Tetragonal HfAg2 from first principles

This crystal was modelled from TiAg2 (P4/nmm) by replacing Ti by Hf.

Method
PBEsol: plane-wave DFT (our DFT code), gave the structure
HSE06: hybrid DFT (our DFT code), relaxed for itself
r2SCAN: meta-GGA DFT (VASP), relaxed for itself
HISS: hybrid DFT (our DFT code), relaxed for itself

Computing times, on virtual CPUs of a shared AMD EPYC server
Method | k-points | One run
PBEsol (our DFT code) | 13×13×3 | 36 s on 1 CPU
r2SCAN (VASP) | 13×13×3 | not given
OFR2 (VASP) | 13×13×3 | not given
HISS (our DFT code) | 11×11×3 | 37 s on 8 CPUs
HSE06 (our DFT code) | 11×11×3 | 32 s on 8 CPUs
One run is the wall time to compute the 6-atom cell from scratch, at fixed geometry with those k-points, plus any analysis of its bands, orbitals and charges, which differs between methods.

The cell's proportions changed by 24% as it relaxed. HSE06 tends to make a metal's bands too wide and its moments too large, so a GGA is often nearer to measurement. HISS tends to make a metal's bands too wide and its moments too large, so a GGA is often nearer to measurement. HISS is a doubly range-separated hybrid on PBE, with exact exchange only at middle range. The density of states is a broadened average over interpolated bands, and can be 20% or more from the value at the Fermi level itself.

Structure
The crystal is tetragonal (P4/nmm). Its primitive cell in extended XYZ format, in Å:
6
Lattice="3.151 0 0 0 3.151 0 0 0 11.0837" pbc="T T T"
Hf 1.575 0 1.017
Hf 0 1.575 10.067
Ag 1.575 0 4.686
Ag 0 1.575 6.397
Ag 1.575 0 8.122
Ag 0 1.575 2.961

Properties
Property | PBEsol | HSE06 | r2SCAN | HISS
Formation energy (eV/atom) | −0.063 | −0.048 | −0.052 | n/a
Volume per atom (Å³) | 18.34 | 19.34 | 18.88 | 19.35
Bulk modulus (GPa) | 119 | 98 | 111 | 100
Density of states at E_F (states/eV per atom) | 0.27 | 0.23 | 0.26 | 0.23
Shear modulus (GPa) | 40 | 41 | 40 | 44
Debye temperature from elasticity (K) | 233 | 236 | 233 | 246

It has no band gap in PBEsol, and the states at the Fermi level are mainly Hf d and Ag p. It has none in HISS or HSE06 either. With 17×17×4 k-points in place of 13×13×3, PBEsol gives a density of states at E_F of 0.34 states/eV per atom. The machine-learned potential SevenNet-l3i5 has no result, as it relaxes the crystal to another structure.

Stability
At 0 K, PBEsol finds no imaginary vibration at the zone centre.